Orthorhombic MgZnSi2As4 from first principles

This crystal was derived from MgHgSi2As4 (I-4) by rearranging the Mg and Si atoms into a pattern of space group Ama2, then replacing Hg by Zn.

How was it computed?
Structure relaxed by PBEsol in the program VASP. Relaxed separately: the machine-learned potential SevenNet-0 and r2SCAN (VASP).

Computing times, on virtual CPUs of a shared Intel Xeon server
Method | k-points | One run
PBEsol (VASP) | 4×4×3 | 2.7 min on 1 CPU
r2SCAN (VASP) | 4×4×3 | 3.1 min on 4 CPUs
HSE06 (VASP) | 2×2×2 | 2.9 min on 6 CPUs
SevenNet-0 | n/a | under 1 s on 1 CPU
One run is the wall time to compute the 16-atom cell from scratch, at fixed geometry with those k-points, plus any analysis of its bands, orbitals and charges, which differs between methods.

What does the calculation predict?
Property | PBEsol | SevenNet-0 | r2SCAN
Formation energy (eV/atom) | −0.125 | −0.197 | −0.249
Volume per atom (Å³) | 22.70 | 23.69 | 22.75
Bulk modulus (GPa) | 63 | 53 | n/a
Shear modulus (GPa) | 25 | 14 | n/a
Debye temperature from elasticity (K) | 290 | 218 | n/a

It has no band gap in PBEsol.

What is known of its stability?
At 0 K, PBEsol finds no imaginary vibration at the zone centre.

Where are the atoms?
The crystal is orthorhombic (Ama2). Its primitive cell in POSCAR format:
MgZnSi2As4
1.0
-2.8563 2.8563 5.6241
2.8563 -2.8563 5.6241
5.6527 5.6527 0
Mg Si As Zn
2 4 8 2
Direct
0.9979 0.9979 0
0.9979 0.9979 0.5
0.5069 0.5069 0.5
0.5069 0.5069 0
0.5223 0.9802 0.25
0.9802 0.5223 0.75
0.3842 0.8699 0.0081
0.8699 0.3842 0.5081
0.8664 0.8745 0.25
0.3649 0.3789 0.75
0.3842 0.8699 0.4919
0.8699 0.3842 0.9919
0.3789 0.3649 0.25
0.8745 0.8664 0.75
0.9823 0.5127 0.25
0.5127 0.9823 0.75

Mg has 4 As at 2.46 to 2.54 Å; Zn has 4 As at 2.37 to 2.61 Å; Si has 4 As at 2.26 to 2.53 Å.